Relaxed structures: Co3CuAl4

A uniaxial stress strained Co3CuAl4 along [100]. Positive strain is tensile. The atoms and the rest of the lattice relaxed, so that the only stress is the imposed one.

Co3CuAl4 (P4/mmm), -1.2% uniaxial strain along [100], relaxed in r2SCAN (VASP):
{"group": "Pmmm", "cell": {"a": 2.788, "b": 2.83, "c": 11.735}, "sites": [["Al", "2t", 0.5, 0.5, 0.1214], ["Al", "2t", 0.5, 0.5, 0.3634], ["Co", "1a", 0, 0, 0], ["Co", "2q", 0, 0, 0.2432], ["Cu", "1c", 0, 0, 0.5]]}

Co3CuAl4 (P4/mmm), -1.2% uniaxial strain along [100], relaxed in PBEsol (VASP):
{"group": "Pmmm", "cell": {"a": 2.79, "b": 2.832, "c": 11.743}, "sites": [["Al", "2t", 0.5, 0.5, 0.1214], ["Al", "2t", 0.5, 0.5, 0.3631], ["Co", "1a", 0, 0, 0], ["Co", "2q", 0, 0, 0.2434], ["Cu", "1c", 0, 0, 0.5]]}

Co3CuAl4 (P4/mmm), +1.2% uniaxial strain along [100], relaxed in r2SCAN (VASP):
{"group": "Pmmm", "cell": {"a": 2.815, "b": 2.856, "c": 11.628}, "sites": [["Al", "2t", 0.5, 0.5, 0.1217], ["Al", "2t", 0.5, 0.5, 0.3642], ["Co", "1a", 0, 0, 0], ["Co", "2q", 0, 0, 0.2438], ["Cu", "1c", 0, 0, 0.5]]}

Co3CuAl4 (P4/mmm), +1.2% uniaxial strain along [100], relaxed in PBEsol (VASP):
{"group": "Pmmm", "cell": {"a": 2.816, "b": 2.858, "c": 11.631}, "sites": [["Al", "2t", 0.5, 0.5, 0.1217], ["Al", "2t", 0.5, 0.5, 0.3638], ["Co", "1a", 0, 0, 0], ["Co", "2q", 0, 0, 0.2439], ["Cu", "1c", 0, 0, 0.5]]}

Co3CuAl4 (P4/mmm), +2.4% uniaxial strain along [100], relaxed in r2SCAN (VASP):
{"group": "Pmmm", "cell": {"a": 2.807, "b": 2.89, "c": 11.574}, "sites": [["Al", "2t", 0.5, 0.5, 0.1218], ["Al", "2t", 0.5, 0.5, 0.3645], ["Co", "1a", 0, 0, 0], ["Co", "2q", 0, 0, 0.244], ["Cu", "1c", 0, 0, 0.5]]}

Co3CuAl4 (P4/mmm), +2.4% uniaxial strain along [100], relaxed in PBEsol (VASP):
{"group": "Pmmm", "cell": {"a": 2.807, "b": 2.891, "c": 11.572}, "sites": [["Al", "2t", 0.5, 0.5, 0.1218], ["Al", "2t", 0.5, 0.5, 0.3641], ["Co", "1a", 0, 0, 0], ["Co", "2q", 0, 0, 0.2442], ["Cu", "1c", 0, 0, 0.5]]}

Co3CuAl4 (P4/mmm), +2.4% uniaxial strain along [100], other dimensions held, relaxed in r2SCAN (VASP):
{"group": "Pmmm", "cell": {"a": 2.822, "b": 2.89, "c": 11.683}, "sites": [["Al", "2t", 0.5, 0.5, 0.1216], ["Al", "2t", 0.5, 0.5, 0.3637], ["Co", "1a", 0, 0, 0], ["Co", "2q", 0, 0, 0.2435], ["Cu", "1c", 0, 0, 0.5]]}

Co3CuAl4 (P4/mmm), +2.4% uniaxial strain along [100], other dimensions held, relaxed in PBEsol (VASP):
{"group": "Pmmm", "cell": {"a": 2.824, "b": 2.891, "c": 11.686}, "sites": [["Al", "2t", 0.5, 0.5, 0.1215], ["Al", "2t", 0.5, 0.5, 0.3633], ["Co", "1a", 0, 0, 0], ["Co", "2q", 0, 0, 0.2437], ["Cu", "1c", 0, 0, 0.5]]}
